Relaxed structures: Ca6AuMg

Films of Ca6AuMg with (100) faces were cut to different thicknesses. Each has the bulk's composition, and bare surfaces. Indices refer to the conventional cell of the ordered crystal (C2/m). The in-plane lattice was held at the bulk's, and all atoms relaxed.

The (100) surface of Ca6AuMg (C2/m), 5.9 Å film, relaxed in PBE (VASP):
8
Lattice="5.8007 0 0 0 8.1478 0 0 0 18.1277" pbc="T T F"
Ca 2.9 0.238 6.68
Ca 2.9 3.901 6.679
Ca 0 0.247 9.065
Au 2.9 2.07 9.064
Ca 0 3.894 9.063
Mg 2.9 6.144 9.064
Ca 2.9 0.239 11.449
Ca 2.9 3.903 11.448

The (100) surface of Ca6AuMg (C2/m), 11.8 Å film, relaxed in PBE (VASP):
16
Lattice="5.8007 0 0 0 8.1478 0 0 0 24.0127" pbc="T T F"
Ca 2.9 4.801 6.534
Ca 2.9 0.919 7.07
Ca 0 7.039 8.291
Au 2.9 3.149 9.052
Ca 0 3.056 9.283
Mg 2.9 5.848 9.536
Ca 2.9 0.622 10.737
Ca 0 6.333 11.863
Ca 2.9 3.952 12.15
Ca 0 1.514 13.276
Mg 0 4.437 14.477
Ca 2.9 7.228 14.729
Au 0 7.135 14.961
Ca 2.9 3.246 15.722
Ca 0 1.218 16.943
Ca 0 5.483 17.479

The (100) surface of Ca6AuMg (C2/m), 17.7 Å film, relaxed in PBE (VASP):
24
Lattice="5.8007 0 0 0 8.1478 0 0 0 29.8977" pbc="T T F"
Ca 2.9 4.867 6.641
Ca 2.9 0.94 7.118
Ca 0 7.205 8.6
Au 2.9 3.124 9.13
Ca 0 3.238 9.06
Mg 2.9 5.83 9.633
Ca 2.9 0.572 10.817
Ca 2.9 3.94 12.155
Ca 0 6.289 12.258
Ca 0 1.809 12.652
Ca 2.9 6.512 14.743
Au 0 0.067 14.949
Mg 0 4.14 14.949
Ca 2.9 1.769 15.155
Ca 0 6.472 17.245
Ca 0 1.992 17.64
Ca 2.9 4.341 17.742
Ca 2.9 7.709 19.081
Mg 2.9 2.451 20.264
Ca 0 5.043 20.838
Au 2.9 5.157 20.768
Ca 0 1.076 21.297
Ca 2.9 7.341 22.78
Ca 2.9 3.414 23.256
